Relaxed structures: Pd3Ir

In Pd3Ir, every Ir atom was replaced by Co, Ru or Rh. Each began in the structure of Pd3Ir, and the atoms and the lattice relaxed within its symmetry.

Pd3Ru (Pm-3m), relaxed in PBE (GPAW):
{"group": "Pm-3m", "cell": {"a": 3.904}, "sites": [["Pd", "3d", 0, 0, 0.5], ["Ru", "1b", 0.5, 0.5, 0.5]]}

Pd3Rh (Pm-3m), relaxed in PBE (GPAW):
{"group": "Pm-3m", "cell": {"a": 3.916}, "sites": [["Pd", "3d", 0, 0, 0.5], ["Rh", "1b", 0.5, 0.5, 0.5]]}

CoPd3 (Pm-3m), held on the lattice of Pd3Ir, spin-polarized, relaxed in PBE (GPAW):
{"group": "Pm-3m", "cell": {"a": 3.915}, "sites": [["Co", "1b", 0.5, 0.5, 0.5], ["Pd", "3d", 0, 0, 0.5]]}

CoPd3 (Pm-3m), held on the lattice of Pd3Ir, spin-polarized, relaxed in PBEsol (VASP):
{"group": "Pm-3m", "cell": {"a": 3.856}, "sites": [["Co", "1b", 0.5, 0.5, 0.5], ["Pd", "3d", 0, 0, 0.5]]}
